Relaxed structures: YAu4Ag

In YAu4Ag, one Au atom in 16 was replaced by Pd, Cd or In. All runs used one cell of 24 atoms, in which the atoms and the lattice relaxed.

YAu4Ag (F-43m), relaxed in PBEsol (Quantum ESPRESSO):
{"group": "F-43m", "cell": {"a": 7.692}, "sites": [["Ag", "4c", 0.25, 0.25, 0.25], ["Au", "16e", 0.1246, 0.1246, 0.6246], ["Y", "4a", 0, 0, 0]]}

Pd substituting for Au in YAu4Ag (F-43m), 1 in 16, relaxed in PBEsol (Quantum ESPRESSO):
{"group": "R3m", "cell": {"a": 10.857, "c": 13.289}, "sites": [["Ag", "3a", 0, 0, 0.2497], ["Ag", "9b", 0.0039, 0.5019, 0.2503], ["Au", "9b", 0.0834, 0.1667, 0.7933], ["Au", "9b", 0.1657, 0.0829, 0.4633], ["Au", "9b", 0.171, 0.342, 0.9572], ["Au", "18c", 0.0835, 0.4163, 0.7887], ["Pd", "3a", 0, 0, 0.6278], ["Y", "3a", 0, 0, 0.9984], ["Y", "9b", 0.1685, 0.3369, 0.3331]]}

Cd substituting for Au in YAu4Ag (F-43m), 1 in 16, relaxed in PBEsol (Quantum ESPRESSO):
{"group": "R3m", "cell": {"a": 10.864, "c": 13.445}, "sites": [["Ag", "3a", 0, 0, 0.7513], ["Ag", "9b", 0.1672, 0.3344, 0.0834], ["Au", "9b", 0.0834, 0.1667, 0.5433], ["Au", "9b", 0.1676, 0.0838, 0.213], ["Au", "9b", 0.1716, 0.3431, 0.708], ["Au", "18c", 0.0006, 0.2502, 0.8717], ["Cd", "3a", 0, 0, 0.3787], ["Y", "3a", 0, 0, 0.0001], ["Y", "9b", 0.1719, 0.3437, 0.3321]]}

In substituting for Au in YAu4Ag (F-43m), 1 in 16, relaxed in PBEsol (Quantum ESPRESSO):
{"group": "R3m", "cell": {"a": 10.89, "c": 13.415}, "sites": [["Ag", "3a", 0, 0, 0.7503], ["Ag", "9b", 0.0012, 0.5006, 0.7492], ["Au", "9b", 0.0837, 0.1674, 0.5406], ["Au", "9b", 0.1681, 0.084, 0.2115], ["Au", "9b", 0.1686, 0.3372, 0.7089], ["Au", "18c", 0.0006, 0.2497, 0.8741], ["In", "3a", 0, 0, 0.3767], ["Y", "3a", 0, 0, 0.0013], ["Y", "9b", 0.1729, 0.3457, 0.3323]]}
